Crystal record: HfZr3Zn2In2 (I4mm)

This crystal was derived from Zr2ZnIn (P4/mmm) by replacing 25% of the Zr by Hf in an ordered pattern.

We optimised the atoms and lattice with plane-wave r2SCAN, keeping the symmetry. For comparison we relaxed it with the hybrid HISS, PBEsol and the machine-learned potential PET-OMAD-S.

Computing times, on virtual CPUs of a shared AMD EPYC server
Method | k-points | One run
r2SCAN | 8×8×8 | 1.9 min on 1 CPU
PBEsol | 8×8×8 | 64 s on 1 CPU
r2SCAN+rVV10 | 8×8×8 | 94 s on 2 CPUs
HISS | 7×7×7 | 2 min on 8 CPUs
PET-OMAD-S | n/a | under 1 s on 1 CPU
One run is the wall time to compute the 8-atom cell from scratch, at fixed geometry with those k-points, plus any analysis of its bands, orbitals and charges, which differs between methods.

HISS tends to make a metal's bands too wide and its moments too large, so a GGA is often nearer to measurement. HISS is a doubly range-separated hybrid on PBE, with exact exchange only at middle range. The density of states is a broadened average over interpolated bands, and can be 20% or more from the value at the Fermi level itself.

data_HfZr3Zn2In2
_symmetry_space_group_name_H-M 'I4mm'
_symmetry_Int_Tables_number 107
_cell_length_a 4.346
_cell_length_b 4.346
_cell_length_c 16.905
_cell_angle_alpha 90
_cell_angle_beta 90
_cell_angle_gamma 90
loop_
_atom_site_label
_atom_site_fract_x
_atom_site_fract_y
_atom_site_fract_z
Zn1 0 0.5 0.0008
Hf1 0 0 0.1115
Zr1 0 0 0.6146
Zr2 0 0 0.3877
Zr3 0 0 0.8856
In1 0 0.5 0.2495

Formation energy (eV/atom): r2SCAN gives −0.318, PBEsol gives −0.300, PET-OMAD-S gives −0.317
Volume per atom (Å³): r2SCAN gives 19.96, HISS gives 20.04, PBEsol gives 19.36, PET-OMAD-S gives 19.38
Bulk modulus (GPa): PBEsol gives 109, PET-OMAD-S gives 101
Density of states within 0.4 eV of E_F (states/eV per atom): r2SCAN gives 0.77, HISS gives 0.61, PBEsol gives 0.79
Shear modulus (GPa): PBEsol gives 51, PET-OMAD-S gives 46
Debye temperature from elasticity (K): PBEsol gives 299, PET-OMAD-S gives 284

It has no band gap in r2SCAN, and the states at the Fermi level are mainly Zr d. It has none in HISS either.

At 0 K, r2SCAN finds no imaginary vibration at the zone centre.